Relaxed structures: ScAuIn5

In ScAuIn5, one In atom in 20 (11-fold site) was replaced by Al or Hg. All runs used one cell of 28 atoms, in which the atoms and the lattice relaxed.

ScAuIn5 (P4/mmm), relaxed in r2SCAN+rVV10:
{"group": "P4/mmm", "cell": {"a": 4.69, "c": 7.324}, "sites": [["Au", "1b", 0, 0, 0.5], ["In", "1c", 0.5, 0.5, 0], ["In", "4i", 0, 0.5, 0.2834], ["Sc", "1a", 0, 0, 0]]}

ScAuIn5 (P4/mmm), relaxed in HSE06:
{"group": "P4/mmm", "cell": {"a": 4.739, "c": 7.348}, "sites": [["Au", "1b", 0, 0, 0.5], ["In", "1c", 0.5, 0.5, 0], ["In", "4i", 0, 0.5, 0.2835], ["Sc", "1a", 0, 0, 0]]}

ScAuIn5 (P4/mmm), relaxed in HSE12s:
{"group": "P4/mmm", "cell": {"a": 4.742, "c": 7.353}, "sites": [["Au", "1b", 0, 0, 0.5], ["In", "1c", 0.5, 0.5, 0], ["In", "4i", 0, 0.5, 0.2837], ["Sc", "1a", 0, 0, 0]]}

Al substituting for In (11-fold site) in ScAuIn5 (P4/mmm), 1 in 20, relaxed in r2SCAN:
28
Lattice="0 9.3645 0 -9.4587 0 0 -4.7294 4.6822 7.3203" pbc="T T T"
In -7.142 2.341 0.038
In -2.316 2.341 0.038
In -7.111 7.023 0.013
In -2.348 7.023 0.013
Sc -9.459 0.095 0.063
Sc -9.459 4.588 0.063
Al -9.459 2.341 2.113
In -4.729 2.341 2.082
In -7.062 4.66 2.074
In -2.397 4.66 2.074
In -9.459 7.023 2.091
In -4.729 7.023 2.061
In -7.062 9.386 2.074
In -2.397 9.386 2.074
Au -9.459 4.529 3.516
Au -9.459 9.518 3.516
Au -4.729 4.674 3.694
Au -4.729 9.373 3.694
In -11.795 4.697 5.238
In -7.122 4.697 5.238
In -9.459 7.023 5.175
In -4.729 7.023 5.239
In -11.795 9.35 5.238
In -7.122 9.35 5.238
In -9.459 11.706 5.269
In -4.729 11.706 5.314
Sc -9.459 4.711 7.302
Sc -9.459 9.335 7.302

Al substituting for In (11-fold site) in ScAuIn5 (P4/mmm), 1 in 20, relaxed in PBEsol:
28
Lattice="0 9.3068 0 -9.4064 0 0 -4.7032 4.6534 7.2439" pbc="T T T"
In -7.103 2.327 0.038
In -2.303 2.327 0.038
In -7.066 6.98 0.01
In -2.341 6.98 0.01
Sc -9.406 0.095 0.057
Sc -9.406 4.558 0.057
In -7.027 4.633 2.045
In -2.38 4.633 2.045
In -4.703 6.98 2.03
In -7.027 9.327 2.045
In -2.38 9.327 2.045
Al -9.406 2.327 2.088
In -4.703 2.327 2.051
In -9.406 6.98 2.051
Au -9.406 4.519 3.496
Au -9.406 9.442 3.496
Au -4.703 4.644 3.65
Au -4.703 9.316 3.65
In -9.406 6.98 5.131
In -11.733 4.671 5.19
In -7.079 4.671 5.19
In -4.703 6.98 5.189
In -11.733 9.29 5.19
In -7.079 9.29 5.19
In -9.406 11.634 5.223
In -4.703 11.634 5.267
Sc -9.406 4.687 7.227
Sc -9.406 9.273 7.227

Al substituting for In (11-fold site) in ScAuIn5 (P4/mmm), 1 in 20, relaxed in r2SCAN+rVV10:
28
Lattice="0 9.2955 0 -9.3798 0 0 -4.6899 4.6477 7.3112" pbc="T T T"
In -7.081 2.324 0.037
In -2.299 2.324 0.037
In -7.048 6.972 0.012
In -2.331 6.972 0.012
Sc -9.38 0.08 0.057
Sc -9.38 4.568 0.057
Al -9.38 2.324 2.111
In -4.69 2.324 2.077
In -7.007 4.625 2.071
In -2.373 4.625 2.071
In -9.38 6.972 2.09
In -4.69 6.972 2.064
In -7.007 9.319 2.071
In -2.373 9.319 2.071
Au -9.38 4.506 3.525
Au -9.38 9.437 3.525
Au -4.69 4.639 3.684
Au -4.69 9.304 3.684
In -11.699 4.663 5.231
In -7.06 4.663 5.231
In -9.38 6.972 5.171
In -4.69 6.972 5.233
In -11.699 9.28 5.231
In -7.06 9.28 5.231
In -9.38 11.619 5.258
In -4.69 11.619 5.301
Sc -9.38 4.668 7.294
Sc -9.38 9.276 7.294

Al substituting for In (11-fold site) in ScAuIn5 (P4/mmm), 1 in 20, relaxed in HSE06:
28
Lattice="0 9.3927 0 -9.5025 0 0 -4.7513 4.6964 7.3117" pbc="T T T"
In -7.171 2.348 0.033
In -2.332 2.348 0.033
In -7.141 7.045 0.013
In -2.361 7.045 0.013
Sc -9.503 0.099 0.06
Sc -9.503 4.597 0.06
Al -9.503 2.348 2.106
In -4.751 2.348 2.081
In -7.097 4.672 2.075
In -2.405 4.672 2.075
In -9.503 7.045 2.083
In -4.751 7.045 2.061
In -7.097 9.417 2.075
In -2.405 9.417 2.075
Au -9.503 4.553 3.517
Au -9.503 9.537 3.517
Au -4.751 4.69 3.688
Au -4.751 9.399 3.688
In -11.851 4.708 5.23
In -7.154 4.708 5.23
In -9.503 7.045 5.174
In -4.751 7.045 5.231
In -11.851 9.381 5.23
In -7.154 9.381 5.23
In -9.503 11.741 5.257
In -4.751 11.741 5.308
Sc -9.503 4.722 7.298
Sc -9.503 9.367 7.298

Al substituting for In (11-fold site) in ScAuIn5 (P4/mmm), 1 in 20, relaxed in HSE12s:
28
Lattice="0 9.3967 0 -9.5068 0 0 -4.7534 4.6983 7.3189" pbc="T T T"
In -7.173 2.349 0.033
In -2.334 2.349 0.033
In -7.142 7.047 0.014
In -2.365 7.047 0.014
Sc -9.507 0.095 0.06
Sc -9.507 4.603 0.06
Al -9.507 2.349 2.103
In -4.753 2.349 2.086
In -7.1 4.673 2.079
In -2.407 4.673 2.079
In -9.507 7.047 2.086
In -4.753 7.047 2.067
In -7.1 9.422 2.079
In -2.407 9.422 2.079
Au -9.507 4.555 3.518
Au -9.507 9.54 3.518
Au -4.753 4.692 3.694
Au -4.753 9.403 3.694
In -11.856 4.711 5.235
In -7.158 4.711 5.235
In -9.507 7.047 5.179
In -4.753 7.047 5.237
In -11.856 9.384 5.235
In -7.158 9.384 5.235
In -9.507 11.746 5.257
In -4.753 11.746 5.312
Sc -9.507 4.723 7.306
Sc -9.507 9.372 7.306

Hg substituting for In (11-fold site) in ScAuIn5 (P4/mmm), 1 in 20, relaxed in r2SCAN:
28
Lattice="0 9.4419 0 -9.4104 0 0 -4.7052 4.7209 7.3422" pbc="T T T"
Sc -9.41 4.717 0.016
Sc -4.705 4.723 0.021
In -7.041 7.081 0.004
In -2.37 7.081 0.004
Sc -9.41 9.446 0.016
Sc -4.705 9.439 0.021
Hg -9.41 2.36 1.97
In -4.705 2.36 2.084
In -7.081 4.692 2.093
In -2.329 4.692 2.093
In -9.41 7.081 2.071
In -4.705 7.081 2.089
In -7.081 9.471 2.093
In -2.329 9.471 2.093
Au -4.705 4.718 3.66
Au -9.41 4.756 3.691
Au -9.41 9.407 3.691
Au -4.705 9.445 3.66
In -9.41 11.802 5.192
In -11.765 4.712 5.269
In -7.056 4.712 5.269
In -9.41 7.081 5.283
In -4.705 7.081 5.257
In -11.765 9.451 5.269
In -7.056 9.451 5.269
In -4.705 11.802 5.266
In -11.762 7.081 7.332
In -7.059 7.081 7.332

Hg substituting for In (11-fold site) in ScAuIn5 (P4/mmm), 1 in 20, relaxed in PBEsol:
28
Lattice="0 9.3797 0 -9.3493 0 0 -4.6746 4.6898 7.2705" pbc="T T T"
Sc -9.349 4.682 0.02
Sc -4.675 4.693 0.014
In -6.996 7.035 0.004
In -2.353 7.035 0.004
Sc -9.349 9.388 0.02
Sc -4.675 9.377 0.014
Hg -9.349 2.345 1.961
In -9.349 7.035 2.044
In -4.675 2.345 2.053
In -7.033 4.662 2.064
In -2.317 4.662 2.064
In -4.675 7.035 2.059
In -7.033 9.408 2.064
In -2.317 9.408 2.064
Au -4.675 4.686 3.624
Au -4.675 9.384 3.624
Au -9.349 4.721 3.651
Au -9.349 9.349 3.651
In -9.349 11.725 5.147
In -11.69 4.683 5.225
In -7.009 4.683 5.225
In -9.349 7.035 5.234
In -4.675 7.035 5.211
In -11.69 9.386 5.225
In -7.009 9.386 5.225
In -4.675 11.725 5.223
In -11.69 7.035 7.266
In -7.008 7.035 7.266

Hg substituting for In (11-fold site) in ScAuIn5 (P4/mmm), 1 in 20, relaxed in r2SCAN+rVV10:
28
Lattice="0 9.3787 0 -9.3492 0 0 -4.6746 4.6893 7.3136" pbc="T T T"
Sc -9.349 4.687 0.016
Sc -4.675 4.693 0.017
In -6.996 7.034 0.005
In -2.353 7.034 0.005
Sc -9.349 9.381 0.016
Sc -4.675 9.375 0.017
Hg -9.349 2.345 1.967
In -4.675 2.345 2.074
In -7.034 4.659 2.084
In -2.315 4.659 2.084
In -9.349 7.034 2.064
In -4.675 7.034 2.08
In -7.034 9.409 2.084
In -2.315 9.409 2.084
Au -4.675 4.686 3.647
Au -4.675 9.382 3.647
Au -9.349 4.722 3.675
Au -9.349 9.346 3.675
In -11.689 4.681 5.248
In -7.01 4.681 5.248
In -4.675 7.034 5.238
In -11.689 9.387 5.248
In -7.01 9.387 5.248
In -9.349 11.723 5.173
In -4.675 11.723 5.245
In -9.349 7.034 5.262
In -11.688 7.034 7.305
In -7.011 7.034 7.305

Hg substituting for In (11-fold site) in ScAuIn5 (P4/mmm), 1 in 20, relaxed in HSE06:
28
Lattice="0 9.4724 0 -9.4437 0 0 -4.7218 4.7362 7.3358" pbc="T T T"
Sc -9.444 4.733 0.014
Sc -4.722 4.737 0.02
In -7.067 7.104 0.003
In -2.377 7.104 0.003
Sc -9.444 9.476 0.014
Sc -4.722 9.472 0.02
Hg -9.444 2.368 1.984
In -4.722 2.368 2.082
In -7.107 4.707 2.092
In -2.337 4.707 2.092
In -9.444 7.104 2.071
In -4.722 7.104 2.087
In -7.107 9.501 2.092
In -2.337 9.501 2.092
Au -4.722 4.732 3.655
Au -9.444 4.769 3.687
Au -9.444 9.44 3.687
Au -4.722 9.476 3.655
In -4.722 7.104 5.25
In -9.444 11.841 5.189
In -11.807 4.73 5.262
In -7.081 4.73 5.262
In -9.444 7.104 5.276
In -11.807 9.479 5.262
In -7.081 9.479 5.262
In -4.722 11.841 5.258
In -11.808 7.104 7.33
In -7.079 7.104 7.33

Hg substituting for In (11-fold site) in ScAuIn5 (P4/mmm), 1 in 20, relaxed in HSE12s:
28
Lattice="0 9.4805 0 -9.4515 0 0 -4.7258 4.7403 7.3377" pbc="T T T"
Sc -9.452 4.736 0.013
Sc -4.726 4.741 0.019
In -7.074 7.11 0.003
In -2.378 7.11 0.003
Sc -9.452 9.484 0.013
Sc -4.726 9.479 0.019
Hg -9.452 2.37 1.989
In -4.726 2.37 2.084
In -7.112 4.713 2.093
In -2.34 4.713 2.093
In -9.452 7.11 2.074
In -4.726 7.11 2.088
In -7.112 9.508 2.093
In -2.34 9.508 2.093
Au -4.726 4.737 3.656
Au -9.452 4.772 3.688
Au -9.452 9.449 3.688
Au -4.726 9.484 3.656
In -4.726 7.11 5.25
In -9.452 11.851 5.191
In -11.817 4.734 5.262
In -7.087 4.734 5.262
In -9.452 7.11 5.276
In -11.817 9.487 5.262
In -7.087 9.487 5.262
In -4.726 11.851 5.258
In -11.817 7.11 7.333
In -7.086 7.11 7.333
